Ba2Sr2Zr2SnPbO12 (P-4m2)

This crystal was derived from BaSrZrSnO6 (F-43m) by rearranging the Zr and Sn atoms into a pattern of space group P42/mmc, then replacing 50% of the Sn by Pb in an ordered pattern.

VASP relaxed the cell in PBEsol, with PBE PAW potentials (O, Sr_sv, Zr_sv, Sn_d, Ba_sv_GW, Pb_d), a 520 eV cutoff, Gaussian smearing of 0.02 eV. That geometry also served for the hybrid HSEsol (VASP). A copy was also relaxed with the machine-learned potential MACE-MPA-0.

Computing times, on virtual CPUs of a shared server
Method | k-points | One run
PBEsol (VASP) | 4×4×3 | 4.8 min on 2 CPUs
SCAN (VASP) | 4×4×3 | 7 min on 4 CPUs
HSEsol (VASP) | 2×2×2 | 8.9 min on 8 CPUs
MACE-MPA-0 | n/a | under 1 s on 1 CPU
One run is the wall time to compute the 20-atom cell from scratch, at fixed geometry with those k-points, plus any analysis of its bands, orbitals and charges, which differs between methods.

A machine-learned potential finds that this structure, once disturbed, distorts and gains at least 20 meV per atom. Spin-orbit coupling is left out of the properties listed below, though the crystal holds Pb.

data_Ba2Sr2Zr2SnPbO12
_symmetry_space_group_name_H-M 'P-4m2'
_symmetry_Int_Tables_number 115
_cell_length_a 5.875
_cell_length_b 5.875
_cell_length_c 8.365
_cell_angle_alpha 90
_cell_angle_beta 90
_cell_angle_gamma 90
loop_
_atom_site_label
_atom_site_fract_x
_atom_site_fract_y
_atom_site_fract_z
O1 0.2494 0.2494 0.5
O2 0.2541 0.2541 0
O3 0.5 0.5 0.2511
O4 0 0 0.2571
Sr1 0 0.5 0.2565
Zr1 0.5 0.5 0.5
Pb1 0 0 0
Zr2 0.5 0.5 0
Sn1 0 0 0.5
Ba1 0.5 0 0.2516

Property | Method and value
Band gap (eV) | PBEsol gives 2.33, HSEsol gives 3.82
Formation energy (eV/atom) | PBEsol gives −2.727, MACE-MPA-0 gives −2.715
Volume per atom (Å³) | PBEsol gives 14.43, MACE-MPA-0 gives 15.15
Harmonic-mean electron mass (m_e) | PBEsol gives 0.377

In PBEsol the gap is indirect; the valence edge is mainly O p; the conduction edge is mainly Pb s, O p and Zr d.

At 0 K, MACE-MPA-0 finds it unstable, with imaginary vibration at the zone centre (down to 158i cm⁻¹).